Relaxed structures: ZnS

A uniaxial stress strained ZnS along [111]. Positive strain is tensile. The atoms and the rest of the lattice relaxed, so that the only stress is the imposed one.

ZnS (F-43m), -0.75% uniaxial strain along [111], relaxed in PBEsol (VASP):
{"group": "R3m", "cell": {"a": 3.796, "c": 9.212}, "sites": [["S", "3a", 0, 0, 0.2506], ["Zn", "3a", 0, 0, 0.9994]]}

ZnS (F-43m), +0.75% uniaxial strain along [111], relaxed in PBEsol (VASP):
{"group": "R3m", "cell": {"a": 3.782, "c": 9.351}, "sites": [["S", "3a", 0, 0, 0.2494], ["Zn", "3a", 0, 0, 0.0006]]}

ZnS (F-43m), +1.5% uniaxial strain along [111], relaxed in PBEsol (VASP):
{"group": "R3m", "cell": {"a": 3.776, "c": 9.421}, "sites": [["S", "3a", 0, 0, 0.2489], ["Zn", "3a", 0, 0, 0.0011]]}

ZnS (F-43m), +1.5% uniaxial strain along [111], other dimensions held, relaxed in PBEsol (VASP):
{"group": "R3m", "cell": {"a": 3.789, "c": 9.421}, "sites": [["S", "3a", 0, 0, 0.2491], ["Zn", "3a", 0, 0, 0.0009]]}
